Computed properties of Rb2ZrClI4Br (I4mm)

This crystal was built from Rb2ZrClBr5 (I4mm) by replacing 80% of the Br by I in an ordered pattern.

How was it computed?
Our DFT code relaxed the cell in HSE06, with our DFT code's soft PAW datasets, plane waves to 420 eV, Gaussian smearing of 0.02 eV, and energies, forces and stresses corrected to twice the k-points along each axis by r2SCAN's change. A copy was also relaxed with r2SCAN (our DFT code) and r2SCAN+rVV10+SOC (our DFT code).

Computing times, on virtual CPUs of a shared AMD EPYC server
Method | k-points | One run
HSE06 (our DFT code) | 3×3×3 | 65 s on 2 CPUs
r2SCAN (our DFT code) | 5×5×5 | 93 s on 1 CPU
mBEEF (VASP) | 5×5×5 | not given
r2SCAN+rVV10+SOC (our DFT code) | 5×5×5 | 1.8 min on 2 CPUs
B3PW91 (VASP) | 2×2×2 | not given
One run is the wall time to compute the 9-atom cell from scratch, at fixed geometry with those k-points, plus any analysis of its bands, orbitals and charges, which differs between methods. Semilocal runs correct the energies, forces and stresses of HSE06 (our DFT code) and B3PW91 (VASP) for a coarse k-mesh, and a single run's time leaves them out.

A machine-learned potential finds that this structure, once disturbed, distorts and gains at least 9 meV per atom. The formation energy's elemental references include the Br2 molecule and the I2 molecule.

What does the calculation predict?
Method | Band gap (eV) | Formation energy (eV/atom) | Volume per atom (Å³) | Harmonic-mean hole mass (m_e)
HSE06 | 2.78 | −1.628 | 41.86 | n/a
r2SCAN | 2.13 | −1.757 | 40.52 | n/a
r2SCAN+rVV10+SOC | 1.92 | −1.837 | 38.41 | 0.82

In HSE06 the gap is nearly direct. LDA in the program VASP disagrees on the volume per atom, giving 35.34 Å³.

What is known of its stability?
At 0 K, HSE06 finds a vibration that is very soft or unstable.

Where are the atoms?
{"space_group": "I4mm (No. 107)", "abc_angstrom": [8.356, 8.356, 10.791], "angles": [90, 90, 90], "sites": [["Cl", "2a", 0, 0, 0.9749], ["Br", "2a", 0, 0, 0.5105], ["I", "8c", 0.256, 0.256, 0.2496], ["Rb", "4b", 0, 0.5, 0.4996], ["Zr", "2a", 0, 0, 0.751]]}

Zr has 1 Br at 2.60, 1 Cl at 2.42 and 4 I at 2.88 Å.